Crystal record: AlIn3P2Sb2 (Cm)

This crystal was modelled from In2PSb (Cm; itself made from InP by substitution) by replacing 25% of the In by Al in an ordered pattern.

We optimised the atoms and lattice with plane-wave PBE in our DFT code, keeping the symmetry. We then ran the hybrid PBE0 (VASP) on the result. For comparison we relaxed it with the machine-learned potential PET-MAD-S 1.6.

Computing times, on virtual CPUs of a shared Intel Xeon (Granite Rapids) server
Method | k-points | One run
PBE (our DFT code) | 6×6×3 | 1.7 min on 1 CPU
mBJ (VASP) | 6×6×3 | not given
PBE0 (VASP) | 3×3×2 | not given
PET-MAD-S 1.6 | n/a | under 1 s on 1 CPU
One run is the wall time to compute the 8-atom cell from scratch, at fixed geometry with those k-points, plus any analysis of its bands, orbitals and charges, which differs between methods.

The formation energy's elemental references include orthorhombic P.

Property | Method and value
Band gap (eV) | PBE gives 0.05, PBE0 gives 1.45
Formation energy (eV/atom) | PBE gives −0.188, PET-MAD-S 1.6 gives −0.299
Volume per atom (Å³) | PBE gives 29.54, PET-MAD-S 1.6 gives 28.64
Bulk modulus (GPa) | PBE gives 48, PET-MAD-S 1.6 gives 54

The PBE gap is so narrow that the bands may be crossed or inverted.

At 0 K, PBE finds no imaginary vibration at the zone centre. Its PBE energy of mixing from In2PSb and Al2PSb in the Cm structure is +10 meV/atom.

The crystal is monoclinic (Cm). Its primitive cell in extended XYZ format, in Å:
8
Lattice="7.2486 -2.19 0.0136 7.2486 2.19 0.0136 -1.3038 0 7.4416" pbc="T T T"
P 3.933 0 3.325
P -0.066 0 5.142
Al -1.152 0 7.274
In 6.466 0 3.864
In 10.65 0 2.026
In 2.516 0 5.48
Sb 10.685 0 6.982
Sb 7.89 0 1.345